Monoclinic CsRb3Tl2Ag2Te4 from first principles

This crystal was modelled from CsTlTe (P3m1) by making a 2 + 2 superlattice of Tl and In (10-10) planes (on the ordered crystal's own axes), then replacing 75% of the Cs by Rb in an ordered pattern, then replacing In by Ag.

Structure relaxed by HSE06 in our DFT code. Relaxed separately: r2SCAN (our DFT code).

Computing times, on virtual CPUs of a shared AMD EPYC server
Method | k-points | One run
HSE06 (our DFT code) | 3×3×1 | 57 s on 2 CPUs
r2SCAN (our DFT code) | 5×4×2 | 2.5 min on 1 CPU
r2SCAN+SOC (our DFT code) | 5×4×2 | 1.7 min on 4 CPUs
OFR2 (VASP) | 5×4×2 | not given
PBE0-1/3 (our DFT code) | 3×3×1 | 67 s on 2 CPUs
One run is the wall time to compute the 12-atom cell from scratch, at fixed geometry with those k-points, plus any analysis of its bands, orbitals and charges, which differs between methods. Semilocal runs correct the energies, forces and stresses of HSE06 (our DFT code) and PBE0-1/3 (our DFT code) for a coarse k-mesh, and a single run's time leaves them out.

An atom moved by 0.8 Å as the cell relaxed, so its bonds may not be those that it was built with. The cell's proportions changed by 24% as it relaxed. Spin-orbit coupling is left out of the properties listed below, though the crystal holds Te and Tl. The HSE06 k-mesh is coarse, which can put its gap about 0.05 eV off.

data_CsRb3Tl2Ag2Te4
_symmetry_space_group_name_H-M 'Pm'
_symmetry_Int_Tables_number 6
_cell_length_a 5.637
_cell_length_b 4.857
_cell_length_c 17.485
_cell_angle_alpha 90
_cell_angle_beta 91.13
_cell_angle_gamma 90
loop_
_atom_site_label
_atom_site_fract_x
_atom_site_fract_y
_atom_site_fract_z
Te1 0.4708 0 0.1645
Te2 0.365 0 0.6648
Te3 0.4766 0.5 0.4056
Te4 0.3655 0.5 0.928
Rb1 0.9554 0 0.0154
Rb2 0.0241 0 0.4813
Cs1 0.9697 0.5 0.2461
Rb3 0.0101 0.5 0.7559
Ag1 0.4485 0.5 0.0855
Tl1 0.6338 0.5 0.588
Ag2 0.479 0 0.3255
Tl2 0.5966 0 0.8395

At 0 K, HSE06 finds no imaginary vibration at the zone centre, though PBEsol in our DFT code finds a vibration that is very soft or unstable.

Property | HSE06 | r2SCAN
Band gap (eV) | 1.90 | 1.59
Formation energy (eV/atom) | −0.729 | −0.764
Volume per atom (Å³) | 39.89 | 39.08
Harmonic-mean electron mass (m_e) | n/a | 0.420

In HSE06 the gap is indirect. PBE0-1/3 typically makes a semiconductor's gap 1.1 eV too wide. The hybrid PBE0-1/3 in our DFT code disagrees on the band gap, giving 3.12 eV. LDA in the program VASP disagrees on the volume per atom, giving 35.37 Å³.